Relaxed structures: Si2CN4

Biaxial strain was applied to Si2CN4 in the (001) plane. Positive strain is tensile. The atoms and the rest of the lattice relaxed, so that the only stress is the imposed one.

Si2CN4 (Aea2), relaxed in r2SCAN+D4:
{"group": "Aea2", "cell": {"a": 5.442, "b": 13.921, "c": 4.833}, "sites": [["C", "4a", 0, 0, 0.0504], ["N", "8b", 0.0241, 0.0858, 0.0569], ["N", "8b", 0.1249, 0.2271, 0.6521], ["Si", "8b", 0.0962, 0.202, 0.9987]]}

Si2CN4 (Aea2), -1% biaxial strain in the (001) plane, relaxed in r2SCAN:
{"group": "Aea2", "cell": {"a": 5.413, "b": 13.787, "c": 4.863}, "sites": [["C", "4a", 0, 0, 0.0519], ["N", "8b", 0.0176, 0.0867, 0.0593], ["N", "8b", 0.1237, 0.2258, 0.6509], ["Si", "8b", 0.0966, 0.2024, 0.9968]]}

Si2CN4 (Aea2), -1% biaxial strain in the (001) plane, relaxed in PBEsol:
{"group": "Aea2", "cell": {"a": 5.446, "b": 13.831, "c": 4.882}, "sites": [["C", "4a", 0, 0, 0.0513], ["N", "8b", 0.0243, 0.0865, 0.0582], ["N", "8b", 0.1241, 0.2268, 0.6519], ["Si", "8b", 0.0976, 0.2027, 0.9972]]}

Si2CN4 (Aea2), -1% biaxial strain in the (001) plane, relaxed in r2SCAN+D4:
{"group": "Aea2", "cell": {"a": 5.387, "b": 13.782, "c": 4.842}, "sites": [["C", "4a", 0, 0, 0.054], ["N", "8b", 0.0116, 0.0868, 0.0617], ["N", "8b", 0.1227, 0.2245, 0.6485], ["Si", "8b", 0.0954, 0.2019, 0.9957]]}

Si2CN4 (Aea2), -0.5% biaxial strain in the (001) plane, relaxed in r2SCAN:
{"group": "Aea2", "cell": {"a": 5.441, "b": 13.856, "c": 4.858}, "sites": [["C", "4a", 0, 0, 0.05], ["N", "8b", 0.0243, 0.0861, 0.0568], ["N", "8b", 0.1247, 0.2271, 0.6528], ["Si", "8b", 0.097, 0.2024, 0.9984]]}

Si2CN4 (Aea2), -0.5% biaxial strain in the (001) plane, relaxed in PBEsol:
{"group": "Aea2", "cell": {"a": 5.473, "b": 13.901, "c": 4.876}, "sites": [["C", "4a", 0, 0, 0.0493], ["N", "8b", 0.0306, 0.0859, 0.0555], ["N", "8b", 0.1253, 0.2281, 0.6538], ["Si", "8b", 0.0979, 0.2027, 0.999]]}

Si2CN4 (Aea2), -0.5% biaxial strain in the (001) plane, relaxed in r2SCAN+D4:
{"group": "Aea2", "cell": {"a": 5.415, "b": 13.852, "c": 4.839}, "sites": [["C", "4a", 0, 0, 0.052], ["N", "8b", 0.0186, 0.0863, 0.0592], ["N", "8b", 0.1239, 0.2259, 0.6505], ["Si", "8b", 0.0959, 0.202, 0.9972]]}

Si2CN4 (Aea2), +0.5% biaxial strain in the (001) plane, relaxed in r2SCAN:
{"group": "Aea2", "cell": {"a": 5.495, "b": 13.995, "c": 4.84}, "sites": [["C", "4a", 0, 0, 0.0477], ["N", "8b", 0.0312, 0.0852, 0.0534], ["N", "8b", 0.1265, 0.2287, 0.6548], ["Si", "8b", 0.0969, 0.2021, 0.0009]]}

Si2CN4 (Aea2), +0.5% biaxial strain in the (001) plane, relaxed in PBEsol:
{"group": "Aea2", "cell": {"a": 5.528, "b": 14.041, "c": 4.853}, "sites": [["C", "4a", 0, 0, 0.0474], ["N", "8b", 0.0355, 0.0851, 0.0525], ["N", "8b", 0.127, 0.2293, 0.6553], ["Si", "8b", 0.0974, 0.2022, 0.0014]]}

Si2CN4 (Aea2), +0.5% biaxial strain in the (001) plane, relaxed in r2SCAN+D4:
{"group": "Aea2", "cell": {"a": 5.469, "b": 13.991, "c": 4.824}, "sites": [["C", "4a", 0, 0, 0.0492], ["N", "8b", 0.0277, 0.0853, 0.0552], ["N", "8b", 0.1257, 0.2278, 0.6532], ["Si", "8b", 0.0962, 0.2018, 0]]}

Si2CN4 (Aea2), +1% biaxial strain in the (001) plane, relaxed in r2SCAN:
{"group": "Aea2", "cell": {"a": 5.523, "b": 14.065, "c": 4.828}, "sites": [["C", "4a", 0, 0, 0.0471], ["N", "8b", 0.0328, 0.0848, 0.0524], ["N", "8b", 0.1271, 0.2291, 0.6552], ["Si", "8b", 0.0966, 0.2019, 0.0018]]}

Si2CN4 (Aea2), +1% biaxial strain in the (001) plane, relaxed in PBEsol:
{"group": "Aea2", "cell": {"a": 5.556, "b": 14.111, "c": 4.838}, "sites": [["C", "4a", 0, 0, 0.047], ["N", "8b", 0.0363, 0.0847, 0.0517], ["N", "8b", 0.1276, 0.2296, 0.6555], ["Si", "8b", 0.097, 0.202, 0.0023]]}

Si2CN4 (Aea2), +1% biaxial strain in the (001) plane, relaxed in r2SCAN+D4:
{"group": "Aea2", "cell": {"a": 5.496, "b": 14.061, "c": 4.813}, "sites": [["C", "4a", 0, 0, 0.0484], ["N", "8b", 0.0299, 0.0849, 0.0539], ["N", "8b", 0.1265, 0.2284, 0.6538], ["Si", "8b", 0.096, 0.2016, 0.0011]]}

Si2CN4 (Aea2), +1% biaxial strain in the (001) plane, other dimensions held, relaxed in r2SCAN:
{"group": "Aea2", "cell": {"a": 5.523, "b": 14.065, "c": 4.85}, "sites": [["C", "4a", 0, 0, 0.0459], ["N", "8b", 0.0337, 0.0848, 0.051], ["N", "8b", 0.1274, 0.2294, 0.6567], ["Si", "8b", 0.0968, 0.2021, 0.0023]]}

Si2CN4 (Aea2), +1% biaxial strain in the (001) plane, other dimensions held, relaxed in PBEsol:
{"group": "Aea2", "cell": {"a": 5.556, "b": 14.111, "c": 4.865}, "sites": [["C", "4a", 0, 0, 0.0455], ["N", "8b", 0.0375, 0.0847, 0.05], ["N", "8b", 0.1279, 0.2301, 0.6573], ["Si", "8b", 0.0973, 0.2022, 0.0029]]}

Si2CN4 (Aea2), +1% biaxial strain in the (001) plane, other dimensions held, relaxed in r2SCAN+D4:
{"group": "Aea2", "cell": {"a": 5.496, "b": 14.061, "c": 4.833}, "sites": [["C", "4a", 0, 0, 0.0473], ["N", "8b", 0.0308, 0.0849, 0.0527], ["N", "8b", 0.1268, 0.2287, 0.6551], ["Si", "8b", 0.0962, 0.2018, 0.0015]]}
